HgPbCd2S2Te2 (Pm)

This crystal was derived from HgZnSTe (R3m; itself made from HgTe by substitution) by replacing Zn by Cd, then making a 1 + 1 superlattice of Hg and Pb (11-20) planes (on the ordered crystal's own axes).

Method
r2SCAN: meta-GGA DFT (VASP), gave the structure
G0W0@PBEsol: many-body GW (VASP), at the r2SCAN geometry
PBEsol: plane-wave DFT (GPAW), relaxed for itself

Computing times, on virtual CPUs of a shared AMD EPYC server
Method | k-points | One run
r2SCAN (VASP) | 6×4×4 | not given
r2SCAN (GPAW) | 6×4×4 | 3 min on 8 CPUs
PBEsol (GPAW) | 6×4×4 | 2.3 min on 2 CPUs
r2SCAN+D3(BJ) (VASP) | 6×4×4 | not given
mBEEF (VASP) | 6×4×4 | not given
M06-SX (VASP) | 3×2×2 | not given
HSE06 (PySCF) | 3×2×2 | not given
G0W0@PBEsol (VASP) | 3×2×2 | not given
evGW0@r2SCAN (VASP) | 3×2×2 | not given
One run is the wall time to compute the 8-atom cell from scratch, at fixed geometry with those k-points, plus any analysis of its bands, orbitals and charges, which differs between methods.

The G0W0@PBEsol gap is rough, as its basis and k-mesh aren't fully converged. Spin-orbit coupling is left out of the properties listed below, though the crystal holds Hg, Pb and Te. The formation energy's elemental references include the S8 molecule.

Structure
Monoclinic, Pm (No. 6), with a = 7.439 Å, b = 4.505 Å, c = 8.192 Å, β = 112.3°
S 1a (0.401, 0, 0.094), 1b (0.376, 1/2, 0.659)
Cd 1a (0.035, 0, 0.992), 1b (0.006, 1/2, 0.519)
Te 1a (0.846, 0, 0.621), 1b (0.923, 1/2, 0.145)
Pb 1a (0.402, 0, 0.464)
Hg 1b (0.511, 1/2, 0.004)

Stability
At 0 K, the machine-learned potential PET-OMAD-S finds almost no stiffness against one strain.

Properties
Band gap (eV): r2SCAN gives 1.32, G0W0@PBEsol gives 1.51, PBEsol gives 1.04
Formation energy (eV/atom): r2SCAN gives −0.449, PBEsol gives −0.330
Volume per atom (Å³): r2SCAN gives 31.76, PBEsol gives 30.40

In r2SCAN the gap is direct in this ordered cell; the valence edge is mainly Te p. The self-consistent evGW0@r2SCAN in the program VASP gives a band gap of 1.86 eV. The hybrid M06-SX in the program VASP disagrees on the band gap, giving 1.91 eV.